Crystal record: VNbN2 (Cmc21)

This crystal was modelled from TaNbN2 (Cmc21; itself made from TaN by substitution) by replacing Ta by V.

Method
The geometry is from PBEsol (420 eV cutoff) under symmetry constraints. Values from the machine-learned potential PET-OMat-S follow a separate relaxation.

Computing times, on virtual CPUs of a shared Intel Xeon (Granite Rapids) server
Method | k-points | One run
PBEsol | 9×9×8 | 80 s on 1 CPU
r2SCAN+D3(BJ) | 9×9×8 | 60 s on 1 CPU
HSE06 | 5×5×4 | 58 s on 4 CPUs
PET-OMat-S | n/a | under 1 s on 1 CPU
One run is the wall time to compute the 8-atom cell from scratch, at fixed geometry with those k-points, plus any analysis of its bands, orbitals and charges, which differs between methods.

The density of states is a broadened average over interpolated bands, and can be 20% or more from the value at the Fermi level itself. The orbitals' densities at the program's own Fermi level add up to more than the PBEsol density of states. Two such values in three are over 10% too low, and some by half.

Structure
The crystal is orthorhombic (Cmc21). Its primitive cell in JSON:
{"lattice_angstrom": [[2.7446, 2.8375, 0.0], [2.7446, -2.8375, 0.0], [0.0, 0.0, -4.9208]], "species": ["N", "N", "N", "N", "Nb", "Nb", "V", "V"], "fractional": [[0.6233, 0.8683, 0.3327], [0.3767, 0.1317, 0.8327], [0.1317, 0.3767, 0.3327], [0.8683, 0.6233, 0.8327], [0.8717, 0.1283, 0.9997], [0.1283, 0.8717, 0.4997], [0.623, 0.377, 0.5016], [0.377, 0.623, 0.0016]]}

Properties
Property | PBEsol | PET-OMat-S
Formation energy (eV/atom) | −1.299 | −1.134
Volume per atom (Å³) | 9.58 | 9.94
Bulk modulus (GPa) | 343 | 322
Density of states at E_F (states/eV per atom) | 0.15 | n/a
Shear modulus (GPa) | 230 | 216
Debye temperature from elasticity (K) | 863 | 840
Highest phonon at Γ (cm⁻¹) | 662 | 669

It has no band gap in PBEsol, and the states at the Fermi level are mainly V d and Nb d.

Stability
At 0 K, PBEsol finds no imaginary vibration at the zone centre.